Crystal record: ZnGa4As4S (R3m)

The starting structure is a calculated one, made by putting other elements into a structure from the Materials Project or the Crystallography Open Database and relaxing it with the learned potential PET-OMat.

HSE06: hybrid DFT (VASP), gave the structure
r2SCAN: meta-GGA DFT (VASP), relaxed for itself
PET-OMAD-S: machine-learned potential, relaxed for itself

Computing times, on virtual CPUs of a shared Intel Xeon server
Method | k-points | One run
HSE06 (VASP) | 3×3×3 | 6.7 min on 12 CPUs
r2SCAN (VASP) | 8×8×8 | 4.9 min on 8 CPUs
PET-OMAD-S | n/a | under 1 s on 1 CPU
One run is the wall time to compute the 10-atom cell from scratch, at fixed geometry with those k-points, plus any analysis of its bands, orbitals and charges, which differs between methods. Semilocal runs correct the energies, forces and stresses of HSE06 (VASP) for a coarse k-mesh, and a single run's time leaves them out.

The formation energy's elemental references include the S8 molecule. The HSE06 k-mesh is coarse, which can put its gap about 0.1 eV off.

data_ZnGa4As4S
_symmetry_space_group_name_H-M 'R3m'
_symmetry_Int_Tables_number 160
_cell_length_a 3.986
_cell_length_b 3.986
_cell_length_c 48.723
_cell_angle_alpha 90
_cell_angle_beta 90
_cell_angle_gamma 120
loop_
_atom_site_label
_atom_site_fract_x
_atom_site_fract_y
_atom_site_fract_z
S1 0 0 0.6497
Zn1 0 0 0
Ga1 0 0 0.8006
Ga2 0 0 0.6021
Ga3 0 0 0.3999
Ga4 0 0 0.2015
As1 0 0 0.8514
As2 0 0 0.4506
As3 0 0 0.2522
As4 0 0 0.0498

Band gap (eV): HSE06 gives 1.49, r2SCAN gives 1.02
Formation energy (eV/atom): HSE06 gives −0.547, r2SCAN gives −0.541, PET-OMAD-S gives −0.394
Volume per atom (Å³): HSE06 gives 22.34, r2SCAN gives 22.20, PET-OMAD-S gives 22.08
Bulk modulus (GPa): PET-OMAD-S gives 65
Harmonic-mean electron mass (m_e): r2SCAN gives 0.072
Harmonic-mean hole mass (m_e): r2SCAN gives 0.16

In HSE06 the gap is direct; the valence edge is mainly As p; the conduction edge is mainly Ga s and As s. PBEsol in the program VASP disagrees on the band gap, giving 0.50 eV. Local-orbital WC in the program SIESTA disagrees on the band gap, giving 0.55 eV.

At 0 K, PET-OMAD-S finds no imaginary vibration in a supercell of 40 atoms.